Crystal record: TaMoCN (Imm2)

The starting structure is a calculated one from the Alexandria database (agm005213157).

Method
r2SCAN: meta-GGA DFT (our DFT code), gave the structure
PBEsol: plane-wave DFT (our DFT code), relaxed for itself
MACE-MPA-0: machine-learned potential, relaxed for itself
rMS-RPBEl: meta-GGA DFT (VASP), relaxed for itself

Computing times, on virtual CPUs of a shared AMD EPYC server
Method | k-points | One run
r2SCAN (our DFT code) | 14×14×14 | 87 s on 1 CPU
PBEsol (our DFT code) | 14×14×14 | 51 s on 1 CPU
r2SCAN+rVV10 (VASP) | 14×14×14 | not given
rMS-RPBEl (VASP) | 14×14×14 | not given
HSE06 (our DFT code) | 11×11×11 | 53 s on 4 CPUs
MACE-MPA-0 | n/a | under 1 s on 1 CPU
PBEsol+DMFT (w2dynamics) | 14×14×14 | not given
One run is the wall time to compute the 4-atom cell from scratch, at fixed geometry with those k-points, plus any analysis of its bands, orbitals and charges, which differs between methods. DMFT's k-points and times are for primitive cells, which can have fewer atoms, and one run covers its bands and all the iterations of its loop.

The formation energy's elemental references include diamond-cubic C. rMS-RPBEl is a regularised meta-GGA “made simple”, meant for molecules on metals. The density of states is a broadened average over interpolated bands, and can be 20% or more from the value at the Fermi level itself.

Structure
The crystal is orthorhombic (Imm2). Its primitive cell in extended XYZ format, in Å:
4
Lattice="-2.8749 0 0 0 2.8889 0 1.4375 -1.4444 -5.1006" pbc="T T T"
C 0 1.444 -1.712
N 0 0 -4.276
Mo -1.437 0 -2.552
Ta -1.437 1.444 -5.1

Properties
Property | r2SCAN | PBEsol | MACE-MPA-0 | rMS-RPBEl
Formation energy (eV/atom) | −0.734 | −0.738 | −0.487 | −0.520
Volume per atom (Å³) | 10.59 | 10.42 | 10.63 | 10.61
Bulk modulus (GPa) | n/a | 366 | 369 | n/a
Density of states at E_F (states/eV per atom) | 0.05 | 0.07 | n/a | 0.05
Shear modulus (GPa) | n/a | 268 | 140 | n/a
Debye temperature from elasticity (K) | n/a | 709 | 522 | n/a
Highest phonon at Γ (cm⁻¹) | n/a | 688 | 492 | n/a

It has no band gap in r2SCAN, and the states at the Fermi level are mainly Mo d and Ta d. It has none in HSE06 either. Local-orbital LDA in the program SIESTA disagrees on the formation energy, giving −0.998 eV/atom. Dynamical mean-field theory (PBEsol+DMFT in w2dynamics; U = 3.7 eV and J = 0.53 eV on Mo d; a static U of 6 eV on N p) describes the paramagnet at 600 K. Such results depend on U and J, and some true Mott insulators stay metals. The paramagnet is a Fermi liquid. It has a mass enhancement of 1.1 and no large unscreened d moment.

Stability
At 0 K, PBEsol finds no imaginary vibration in a supercell of 500 atoms.